Relaxed structures: CsTbS2

Superlattices of CsTbS2 and CsLaS2 were built with (0001) interfaces. Each has n planes of Tb and then n of La, and n was varied. Each stands free: its atoms and lattice relaxed, so the two kinds of layer share one in-plane lattice. The two pure crystals are given unstrained, in the same structure.

CsTbS2 (R-3m), spin-polarized, relaxed in PBEsol (VASP):
{"group": "R-3m", "cell": {"a": 4.061, "c": 23.756}, "sites": [["Cs", "3a", 0, 0, 0], ["S", "6c", 0, 0, 0.2277], ["Tb", "3b", 0, 0, 0.5]]}

CsLaS2 (R-3m), relaxed in PBEsol (VASP):
{"group": "R-3m", "cell": {"a": 4.285, "c": 23.792}, "sites": [["Cs", "3a", 0, 0, 0], ["La", "3b", 0, 0, 0.5], ["S", "6c", 0, 0, 0.2294]]}
